Orthorhombic Co2Ir2NiAg from first principles

Co2Ir2NiAg was built from Co4NiAg (Amm2; itself made from Co by substitution) by making a 1 + 1 superlattice of Co and Cu (100) planes (on the ordered crystal's own axes), then replacing Cu by Ir.

Structure relaxed by PBEsol in the program VASP. Also run on that structure: r2SCAN (VASP) and BEEF-vdW (VASP). Relaxed separately: the machine-learned potential SevenNet-0.

Computing times, on virtual CPUs of a shared Intel Xeon server
Method | k-points | One run
PBEsol (VASP) | 9×10×10 | not given
BEEF-vdW (VASP) | 9×10×10 | not given
r2SCAN (VASP) | 9×10×10 | not given
SevenNet-0 | n/a | under 1 s on 1 CPU
PBEsol+DMFT (w2dynamics) | 10×10×10 | 7.8 min on 16 CPUs
One run is the wall time to compute the 6-atom cell from scratch, at fixed geometry with those k-points, plus any analysis of its bands, orbitals and charges, which differs between methods. DMFT's k-points and times are for primitive cells, which can have fewer atoms, and one run covers its bands and all the iterations of its loop.

BEEF-vdW is a GGA with nonlocal correlation for dispersion forces, fitted with surface chemistry in mind. The density of states is a broadened average over interpolated bands, and can be 20% or more from the value at the Fermi level itself. Bulk Co2Ir2NiAg was computed with parallel spins. At its relaxed geometry under PBEsol, one antiparallel start ends about 30 meV per magnetic atom higher, and no other order was tried.

data_Co2Ir2NiAg
_symmetry_space_group_name_H-M 'Amm2'
_symmetry_Int_Tables_number 38
_cell_length_a 3.571
_cell_length_b 3.768
_cell_length_c 11.308
_cell_angle_alpha 90
_cell_angle_beta 90
_cell_angle_gamma 90
loop_
_atom_site_label
_atom_site_fract_x
_atom_site_fract_y
_atom_site_fract_z
Ir1 0 0 0.0048
Co1 0.5 0 0.1632
Co2 0.5 0 0.8301
Ir2 0 0 0.6631
Ni1 0.5 0 0.5045
Ag1 0 0 0.3342

At 0 K, SevenNet-0 finds it unstable, with imaginary vibration in a supercell of 48 atoms (down to 33i cm⁻¹). In PBEsol it is unstable against its elements.

Formation energy (eV/atom): PBEsol gives 0.244, SevenNet-0 gives 0.245
Spin moment per atom (μB): PBEsol gives 0.68, r2SCAN gives 1.05, BEEF-vdW gives 0.77
Volume per atom (Å³): PBEsol gives 12.68, SevenNet-0 gives 13.45
Bulk modulus (GPa): SevenNet-0 gives 197
Density of states at E_F (states/eV per atom): PBEsol gives 1.42, r2SCAN gives 0.78, BEEF-vdW gives 1.34

It has no band gap in PBEsol, and the states at the Fermi level are mainly Co d and Ir d. Dynamical mean-field theory (PBEsol+DMFT in w2dynamics; U = 7.3 eV and J = 0.88 eV on Co d; U = 8.5 eV and J = 0.93 eV on Ni d) describes the paramagnet at 600 K. Such results depend on U and J. The paramagnet is a Fermi liquid. It has a mass enhancement of 1.9 and unscreened d moments of up to 0.9 μB.